Computed properties of HfZrCN (P4/mmm)

The starting structure is that of HfN (Fm-3m), with 1/2 of the N replaced by C and 1/2 of the Hf replaced by Zr in one ordered arrangement.

Structure relaxed by PBEsol in the program Quantum ESPRESSO. Relaxed separately: the machine-learned potential PET-OMat-S.

Computing times, on virtual CPUs of a shared server
Method | k-points | One run
PBEsol (Quantum ESPRESSO) | 11×11×8 | 2.5 min on 1 CPU
r2SCAN (VASP) | 11×11×8 | not given
PET-OMat-S | n/a | under 1 s on 1 CPU
One run is the wall time to compute the 4-atom cell from scratch, at fixed geometry with those k-points, plus any analysis of its bands, orbitals and charges, which differs between methods.

The density of states is a broadened average over interpolated bands, and can be 20% or more from the value at the Fermi level itself. The formation energy's elemental references include diamond-cubic C. The Fermi velocity is from interpolated bands, which at times puts it 10 to 20% too low.

data_HfZrCN
_symmetry_space_group_name_H-M 'P4/mmm'
_symmetry_Int_Tables_number 123
_cell_length_a 3.24
_cell_length_b 3.24
_cell_length_c 4.583
_cell_angle_alpha 90
_cell_angle_beta 90
_cell_angle_gamma 90
loop_
_atom_site_label
_atom_site_fract_x
_atom_site_fract_y
_atom_site_fract_z
C1 0.5 0.5 0
N1 0 0 0.5
Zr1 0.5 0.5 0.5
Hf1 0 0 0

Property | PBEsol | PET-OMat-S
Formation energy (eV/atom) | −1.534 | −1.451
Volume per atom (Å³) | 12.03 | 12.34
Bulk modulus (GPa) | n/a | 240
Density of states at E_F (states/eV per atom) | 0.23 | n/a
Mean Fermi velocity (10⁵ m/s) | 8.6 | n/a

It has no band gap in PBEsol, and the states at the Fermi level are mainly Zr d and Hf d.

At 0 K, PET-OMat-S finds no imaginary vibration in a supercell of 32 atoms.